Computed properties of Ti3W5O16 (P1)

Ti3W5O16 was built from TiO2 (P21/c) by replacing 62.5% of the Ti by W in an ordered pattern.

How was it computed?
VASP relaxed the cell in r2SCAN, with PBE PAW potentials (O, Ti_sv, W_sv), a 520 eV cutoff, Gaussian smearing of 0.1 eV. That geometry also served for the hybrid HSE06 (VASP).

Computing times, on virtual CPUs of a shared Intel Xeon server
Method | k-points | One run
r2SCAN (VASP) | 6×5×5 | not given
r2SCAN (GPAW) | 6×5×5 | 39 min on 8 CPUs
TM (VASP) | 6×5×5 | not given
HSE06 (VASP) | 3×3×3 | not given
PBEsol+DMFT (w2dynamics) | 6×6×6 | not given
One run is the wall time to compute the 24-atom cell from scratch, at fixed geometry with those k-points, plus any analysis of its bands, orbitals and charges, which differs between methods. DMFT's k-points and times are for primitive cells, which can have fewer atoms, and one run covers its bands and all the iterations of its loop.

Spin-orbit coupling is left out of the properties listed below, though the crystal holds W.

Where are the atoms?
The crystal is triclinic (P1). Its primitive cell in POSCAR format:
Ti3W5O16
1.0
3.8357 0.0223 5.1019
-4.8684 4.7 0.185
-4.9062 -4.7383 0.17
O W Ti
16 5 3
Direct
0.5209 0.602 0.8504
0.5278 0.1011 0.3592
0.4767 0.8976 0.6611
0.4843 0.4078 0.1606
0.9719 0.1418 0.8977
0.9743 0.6464 0.3987
0.0184 0.3425 0.5962
0.0159 0.8428 0.0926
0.6322 0.1945 0.0051
0.6229 0.6962 0.4936
0.3728 0.3149 0.5048
0.3752 0.8089 0.0079
0.8681 0.5003 0.8021
0.8795 0.0066 0.3081
0.1315 0.9943 0.69
0.1235 0.4913 0.1826
0.298 0.0831 0.0253
0.2898 0.5758 0.5135
0.7019 0.9343 0.989
0.2093 0.9794 0.4263
0.1995 0.4745 0.9215
0.6989 0.4413 0.4903
0.7999 0.5128 0.0618
0.8069 0.0097 0.5617

What does the calculation predict?
Method | Band gap (eV) | Formation energy (eV/atom) | Volume per atom (Å³)
r2SCAN | 0.06 | −2.370 | 10.07
HSE06 | 0.47 | n/a | n/a

The r2SCAN gap is so narrow that the bands may be crossed or inverted. The machine-learned potential SevenNet-0 disagrees on the volume per atom, giving 11.04 Å³. Dynamical mean-field theory (PBEsol+DMFT in w2dynamics; U = 4.6 eV and J = 0.57 eV on Ti d; a static U of 8 eV on O p) describes the paramagnet at 600 K. Such results depend on U and J, and some true Mott insulators stay metals. The paramagnet is a semimetal, or has a gap too narrow to survive at this temperature. It has no large unscreened d moment.

What is known of its stability?
At 0 K, the machine-learned potential SevenNet-0 finds no imaginary vibration in a supercell of 48 atoms.